Relaxed structures: TiPd3

In TiPd3, one Pd atom in 36 (site 2 of 2) was replaced by Mn or Sb. All runs used one cell of 48 atoms, in which the atoms and the lattice relaxed.

Mn substituting for Pd (site 2 of 2) in TiPd3 (P63/mmc), 1 in 36, spin-polarized, relaxed in r2SCAN:
{"group": "Amm2", "cell": {"a": 9.003, "b": 16.581, "c": 9.507}, "sites": [["Mn", "2b", 0.5, 0, 0.4883], ["Pd", "2a", 0, 0, 0.8345], ["Pd", "4c", 0.25, 0, 0.1682], ["Pd", "4d", 0, 0.0834, 0.0842], ["Pd", "4d", 0, 0.0836, 0.5836], ["Pd", "4d", 0, 0.1658, 0.3342], ["Pd", "4d", 0, 0.2493, 0.0839], ["Pd", "4e", 0.5, 0.0818, 0.7394], ["Pd", "4e", 0.5, 0.084, 0.2493], ["Pd", "4e", 0.5, 0.1659, 0.9973], ["Pd", "4e", 0.5, 0.2498, 0.7483], ["Pd", "8f", 0.2483, 0.1671, 0.6676], ["Pd", "8f", 0.2496, 0.2499, 0.9169], ["Pd", "8f", 0.2507, 0.0833, 0.9168], ["Pd", "8f", 0.2534, 0.083, 0.4207], ["Ti", "2a", 0, 0, 0.3333], ["Ti", "2b", 0.5, 0, 0.9982], ["Ti", "4c", 0.2424, 0, 0.6719], ["Ti", "4d", 0, 0.1672, 0.8336], ["Ti", "4e", 0.5, 0.1724, 0.5], ["Ti", "8f", 0.2496, 0.1665, 0.1674]]}

Mn substituting for Pd (site 2 of 2) in TiPd3 (P63/mmc), 1 in 36, spin-polarized, relaxed in PBEsol:
{"group": "Amm2", "cell": {"a": 8.926, "b": 16.399, "c": 9.47}, "sites": [["Mn", "2a", 0, 0, 0.1606], ["Pd", "2b", 0.5, 0, 0.4999], ["Pd", "4c", 0.2502, 0, 0.8338], ["Pd", "4d", 0, 0.0819, 0.4106], ["Pd", "4d", 0, 0.0829, 0.9172], ["Pd", "4d", 0, 0.1661, 0.6651], ["Pd", "4d", 0, 0.2497, 0.4161], ["Pd", "4e", 0.5, 0.0832, 0.7499], ["Pd", "4e", 0.5, 0.0837, 0.2493], ["Pd", "4e", 0.5, 0.1658, 0.0004], ["Pd", "4e", 0.5, 0.2497, 0.7498], ["Pd", "8f", 0.2473, 0.0825, 0.086], ["Pd", "8f", 0.2499, 0.0835, 0.5837], ["Pd", "8f", 0.2501, 0.2498, 0.0835], ["Pd", "8f", 0.2513, 0.1671, 0.3342], ["Ti", "2a", 0, 0, 0.6653], ["Ti", "2b", 0.5, 0, 0.9996], ["Ti", "4c", 0.2537, 0, 0.3361], ["Ti", "4d", 0, 0.164, 0.167], ["Ti", "4e", 0.5, 0.1673, 0.4999], ["Ti", "8f", 0.2493, 0.1668, 0.8337]]}

Sb substituting for Pd (site 2 of 2) in TiPd3 (P63/mmc), 1 in 36, relaxed in r2SCAN:
{"group": "Amm2", "cell": {"a": 9.069, "b": 16.603, "c": 9.522}, "sites": [["Pd", "2a", 0, 0, 0.8364], ["Pd", "4c", 0.2492, 0, 0.1664], ["Pd", "4d", 0, 0.0832, 0.5846], ["Pd", "4d", 0, 0.0838, 0.085], ["Pd", "4d", 0, 0.1661, 0.3342], ["Pd", "4d", 0, 0.2494, 0.0843], ["Pd", "4e", 0.5, 0.0824, 0.7438], ["Pd", "4e", 0.5, 0.0846, 0.2461], ["Pd", "4e", 0.5, 0.1651, 0.9973], ["Pd", "4e", 0.5, 0.2497, 0.2481], ["Pd", "8f", 0.248, 0.1668, 0.6671], ["Pd", "8f", 0.2494, 0.0836, 0.4181], ["Pd", "8f", 0.2494, 0.2498, 0.4165], ["Pd", "8f", 0.25, 0.0833, 0.9167], ["Sb", "2b", 0.5, 0, 0.4906], ["Ti", "2a", 0, 0, 0.332], ["Ti", "2b", 0.5, 0, 0.9983], ["Ti", "4c", 0.2349, 0, 0.6777], ["Ti", "4d", 0, 0.167, 0.834], ["Ti", "4e", 0.5, 0.1785, 0.501], ["Ti", "8f", 0.2473, 0.1678, 0.1659]]}

Sb substituting for Pd (site 2 of 2) in TiPd3 (P63/mmc), 1 in 36, relaxed in PBEsol:
{"group": "Amm2", "cell": {"a": 9.003, "b": 16.492, "c": 9.46}, "sites": [["Pd", "2a", 0, 0, 0.8362], ["Pd", "4c", 0.2494, 0, 0.1666], ["Pd", "4d", 0, 0.0834, 0.5844], ["Pd", "4d", 0, 0.0836, 0.0848], ["Pd", "4d", 0, 0.1662, 0.3342], ["Pd", "4d", 0, 0.2496, 0.0841], ["Pd", "4e", 0.5, 0.0826, 0.7442], ["Pd", "4e", 0.5, 0.0846, 0.2465], ["Pd", "4e", 0.5, 0.1652, 0.9972], ["Pd", "4e", 0.5, 0.2499, 0.2485], ["Pd", "8f", 0.2482, 0.1667, 0.667], ["Pd", "8f", 0.2492, 0.0837, 0.4181], ["Pd", "8f", 0.2493, 0.25, 0.4165], ["Pd", "8f", 0.25, 0.0833, 0.9168], ["Sb", "2b", 0.5, 0, 0.491], ["Ti", "2a", 0, 0, 0.332], ["Ti", "2b", 0.5, 0, 0.9984], ["Ti", "4c", 0.2354, 0, 0.6773], ["Ti", "4d", 0, 0.167, 0.8338], ["Ti", "4e", 0.5, 0.1778, 0.5009], ["Ti", "8f", 0.2476, 0.1677, 0.166]]}

Sb substituting for Pd (site 2 of 2) in TiPd3 (P63/mmc), 1 in 36, relaxed in HSE06:
{"group": "Amm2", "cell": {"a": 9.064, "b": 16.58, "c": 9.489}, "sites": [["Pd", "2a", 0, 0, 0.8368], ["Pd", "4c", 0.2489, 0, 0.1666], ["Pd", "4d", 0, 0.0831, 0.5853], ["Pd", "4d", 0, 0.0839, 0.0854], ["Pd", "4d", 0, 0.1657, 0.3346], ["Pd", "4d", 0, 0.2492, 0.0846], ["Pd", "4e", 0.5, 0.082, 0.7409], ["Pd", "4e", 0.5, 0.0845, 0.2462], ["Pd", "4e", 0.5, 0.1646, 0.9966], ["Pd", "4e", 0.5, 0.2495, 0.2473], ["Pd", "8f", 0.2471, 0.167, 0.6675], ["Pd", "8f", 0.2492, 0.2497, 0.4166], ["Pd", "8f", 0.25, 0.0832, 0.419], ["Pd", "8f", 0.25, 0.0832, 0.9161], ["Sb", "2b", 0.5, 0, 0.4889], ["Ti", "2a", 0, 0, 0.3321], ["Ti", "2b", 0.5, 0, 0.9989], ["Ti", "4c", 0.2337, 0, 0.6783], ["Ti", "4d", 0, 0.1672, 0.8345], ["Ti", "4e", 0.5, 0.1807, 0.5015], ["Ti", "8f", 0.2466, 0.1679, 0.1659]]}
